Crystal record: Pt5Rh2Al7 (Cmmm)

Pt5Rh2Al7 was modelled from Ni5Cu2Al7 (Cmmm; itself made from NiAl by substitution) by replacing Ni by Pt, then replacing Cu by Rh.

How was it computed?
Structure relaxed by r2SCAN in the program VASP. Relaxed separately: PBEsol (GPAW), the machine-learned potential PET-OMat-S and BEEF-vdW (VASP).

Computing times, on virtual CPUs of a shared Intel Xeon server
Method | k-points | One run
r2SCAN (VASP) | 9×7×7 | not given
r2SCAN (GPAW) | 9×7×7 | 19 min on 8 CPUs
PBEsol (GPAW) | 9×7×7 | 6.3 min on 8 CPUs
BEEF-vdW (VASP) | 9×7×7 | not given
PET-OMat-S | n/a | under 1 s on 1 CPU
One run is the wall time to compute the 14-atom cell from scratch, at fixed geometry with those k-points, plus any analysis of its bands, orbitals and charges, which differs between methods.

BEEF-vdW is a GGA with nonlocal correlation for dispersion forces, fitted with surface chemistry in mind. The density of states is a broadened average over interpolated bands, and can be 20% or more from the value at the Fermi level itself.

Where are the atoms?
data_Pt5Rh2Al7
_symmetry_space_group_name_H-M 'Cmmm'
_symmetry_Int_Tables_number 65
_cell_length_a 4.043
_cell_length_b 28.324
_cell_length_c 3.433
_cell_angle_alpha 90
_cell_angle_beta 90
_cell_angle_gamma 90
loop_
_atom_site_label
_atom_site_fract_x
_atom_site_fract_y
_atom_site_fract_z
Al1 0 0.213 0.5
Al2 0 0.3568 0.5
Al3 0 0.0733 0.5
Al4 0 0.5 0.5
Pt1 0 0.2853 0
Pt2 0 0.4285 0
Pt3 0 0 0
Rh1 0 0.1432 0

What is known of its stability?
At 0 K, PET-OMat-S finds it unstable, with imaginary vibration in a supercell of 56 atoms (down to 35i cm⁻¹).

What does the calculation predict?
Property | Method and value
Formation energy (eV/atom) | r2SCAN gives −1.044, PBEsol gives −0.960, PET-OMat-S gives −0.975, BEEF-vdW gives −0.945
Volume per atom (Å³) | r2SCAN gives 14.04, PBEsol gives 14.04, PET-OMat-S gives 14.36, BEEF-vdW gives 14.49
Bulk modulus (GPa) | PET-OMat-S gives 187
Density of states within 0.4 eV of E_F (states/eV per atom) | r2SCAN gives 0.37, PBEsol gives 0.40, BEEF-vdW gives 0.42

It has no band gap in r2SCAN, and the states at the Fermi level are mainly Pt d and Rh d.